Relaxed structures: La4NiPt3Sn2

Biaxial strain was applied to La4NiPt3Sn2 in the (010) plane. Positive strain is tensile. Indices refer to the conventional cell of the ordered crystal (Cm). The atoms and the rest of the lattice relaxed, so that the only stress is the imposed one.

La4NiPt3Sn2 (Cm), -1% biaxial strain in the (010) plane, relaxed in r2SCAN (VASP):
{"group": "Cm", "cell": {"a": 8.536, "b": 7.831, "c": 7.634, "beta": 106.2}, "sites": [["La", "4b", 0.1841, 0.2549, 0.7357], ["La", "4b", 0.3177, 0.251, 0.2694], ["Ni", "2a", 0.0923, 0, 0.3732], ["Pt", "2a", 0.096, 0.5, 0.3811], ["Pt", "2a", 0.3844, 0, 0.61], ["Pt", "2a", 0.4213, 0.5, 0.6168], ["Sn", "2a", 0.0045, 0, 0.0107], ["Sn", "2a", 0.4978, 0, 0.998]]}

La4NiPt3Sn2 (Cm), -1% biaxial strain in the (010) plane, relaxed in PBEsol (VASP):
{"group": "Cm", "cell": {"a": 8.376, "b": 7.77, "c": 7.56, "beta": 106.09}, "sites": [["La", "4b", 0.1838, 0.2555, 0.7349], ["La", "4b", 0.3179, 0.2511, 0.2698], ["Ni", "2a", 0.0925, 0, 0.3732], ["Pt", "2a", 0.0956, 0.5, 0.3801], ["Pt", "2a", 0.3866, 0, 0.6116], ["Pt", "2a", 0.4199, 0.5, 0.6178], ["Sn", "2a", 0.0049, 0, 0.0097], ["Sn", "2a", 0.4972, 0, 0.9983]]}

La4NiPt3Sn2 (Cm), +1% biaxial strain in the (010) plane, relaxed in r2SCAN (VASP):
{"group": "Cm", "cell": {"a": 8.709, "b": 7.634, "c": 7.788, "beta": 106.2}, "sites": [["La", "4b", 0.184, 0.2543, 0.7348], ["La", "4b", 0.3177, 0.2507, 0.2706], ["Ni", "2a", 0.0931, 0, 0.3732], ["Pt", "2a", 0.0957, 0.5, 0.382], ["Pt", "2a", 0.3848, 0, 0.6098], ["Pt", "2a", 0.4208, 0.5, 0.6144], ["Sn", "2a", 0.0039, 0, 0.0112], ["Sn", "2a", 0.4983, 0, 0.9986]]}

La4NiPt3Sn2 (Cm), +1% biaxial strain in the (010) plane, relaxed in PBEsol (VASP):
{"group": "Cm", "cell": {"a": 8.545, "b": 7.563, "c": 7.712, "beta": 106.09}, "sites": [["La", "4b", 0.1836, 0.2547, 0.7339], ["La", "4b", 0.3179, 0.2508, 0.2709], ["Ni", "2a", 0.093, 0, 0.3736], ["Pt", "2a", 0.0954, 0.5, 0.3805], ["Pt", "2a", 0.3878, 0, 0.6114], ["Pt", "2a", 0.4186, 0.5, 0.6162], ["Sn", "2a", 0.0042, 0, 0.0099], ["Sn", "2a", 0.4979, 0, 0.9987]]}

La4NiPt3Sn2 (Cm), +2% biaxial strain in the (010) plane, relaxed in r2SCAN (VASP):
{"group": "Cm", "cell": {"a": 8.795, "b": 7.538, "c": 7.865, "beta": 106.2}, "sites": [["La", "4b", 0.1837, 0.254, 0.7339], ["La", "4b", 0.3179, 0.2506, 0.2716], ["Ni", "2a", 0.0937, 0, 0.3735], ["Pt", "2a", 0.0957, 0.5, 0.3831], ["Pt", "2a", 0.3845, 0, 0.6094], ["Pt", "2a", 0.4206, 0.5, 0.6124], ["Sn", "2a", 0.0037, 0, 0.0116], ["Sn", "2a", 0.4986, 0, 0.999]]}

La4NiPt3Sn2 (Cm), +2% biaxial strain in the (010) plane, relaxed in PBEsol (VASP):
{"group": "Cm", "cell": {"a": 8.629, "b": 7.462, "c": 7.789, "beta": 106.09}, "sites": [["La", "4b", 0.1835, 0.2545, 0.7333], ["La", "4b", 0.3179, 0.2507, 0.2716], ["Ni", "2a", 0.0934, 0, 0.374], ["Pt", "2a", 0.0954, 0.5, 0.3814], ["Pt", "2a", 0.3878, 0, 0.6109], ["Pt", "2a", 0.4183, 0.5, 0.6147], ["Sn", "2a", 0.0039, 0, 0.0101], ["Sn", "2a", 0.4982, 0, 0.9991]]}

La4NiPt3Sn2 (Cm), +2% biaxial strain in the (010) plane, other dimensions held, relaxed in r2SCAN (VASP):
{"group": "Cm", "cell": {"a": 8.795, "b": 7.732, "c": 7.865, "beta": 106.2}, "sites": [["La", "4b", 0.1834, 0.2534, 0.7324], ["La", "4b", 0.3183, 0.2506, 0.2732], ["Ni", "2a", 0.0936, 0, 0.3742], ["Pt", "2a", 0.0956, 0.5, 0.3824], ["Pt", "2a", 0.3842, 0, 0.6087], ["Pt", "2a", 0.4207, 0.5, 0.6126], ["Sn", "2a", 0.0039, 0, 0.0122], ["Sn", "2a", 0.4986, 0, 0.9986]]}

La4NiPt3Sn2 (Cm), +2% biaxial strain in the (010) plane, other dimensions held, relaxed in PBEsol (VASP):
{"group": "Cm", "cell": {"a": 8.629, "b": 7.666, "c": 7.789, "beta": 106.09}, "sites": [["La", "4b", 0.1829, 0.2539, 0.731], ["La", "4b", 0.3186, 0.2507, 0.2737], ["Ni", "2a", 0.0934, 0, 0.3746], ["Pt", "2a", 0.0952, 0.5, 0.3802], ["Pt", "2a", 0.3881, 0, 0.611], ["Pt", "2a", 0.4182, 0.5, 0.6155], ["Sn", "2a", 0.004, 0, 0.0105], ["Sn", "2a", 0.4981, 0, 0.9987]]}
